Computed properties of TaNbCoAl (F-43m)

This crystal was derived from TaMoRuAl (F-43m; itself made from NbRu2Al by substitution) by replacing Mo by Nb, then replacing Ru by Co.

Method
Structure relaxed by PBEsol in the program VASP. Relaxed separately: the machine-learned potential SevenNet-0 and LDA (Quantum ESPRESSO).

Computing times, on virtual CPUs of a shared server
Method | k-points | One run
PBEsol (VASP) | 11×11×11 | not given
LDA (Quantum ESPRESSO) | 11×11×11 | 2.7 min on 2 CPUs
SevenNet-0 | n/a | under 1 s on 1 CPU
One run is the wall time to compute the 4-atom cell from scratch, at fixed geometry with those k-points, plus any analysis of its bands, orbitals and charges, which differs between methods.

The density of states is a broadened average over interpolated bands, and can be 20% or more from the value at the Fermi level itself. Bulk TaNbCoAl was computed with parallel spins. At its relaxed geometry under PBEsol, the lower of two antiparallel starts ends about 15 meV per magnetic atom higher, and no other order was tried.

Properties
Property | Method and value
Formation energy (eV/atom) | PBEsol gives 0.031, SevenNet-0 gives −0.121
Spin moment per atom (μB) | PBEsol gives 0.36, LDA gives 0.00
Volume per atom (Å³) | PBEsol gives 14.97, SevenNet-0 gives 15.49
Bulk modulus (GPa) | PBEsol gives 163
Density of states at E_F (states/eV per atom) | PBEsol gives 1.36, LDA gives 1.55
Shear modulus (GPa) | PBEsol gives 34
Debye temperature from elasticity (K) | PBEsol gives 252

It has no band gap in PBEsol, and the states at the Fermi level are mainly Nb d and Co d.

Stability
At 0 K, PBEsol finds no imaginary vibration at the zone centre, though SevenNet-0 finds almost no stiffness against one strain. In PBEsol it is unstable against its elements.

Structure
The crystal is cubic (F-43m). Its primitive cell in JSON:
{"lattice_angstrom": [[0.0, 3.1049, 3.1049], [3.1049, 0.0, 3.1049], [3.1049, 3.1049, 0.0]], "species": ["Al", "Nb", "Co", "Ta"], "fractional": [[0.0, 0.0, 0.0], [0.25, 0.25, 0.25], [0.75, 0.75, 0.75], [0.5, 0.5, 0.5]]}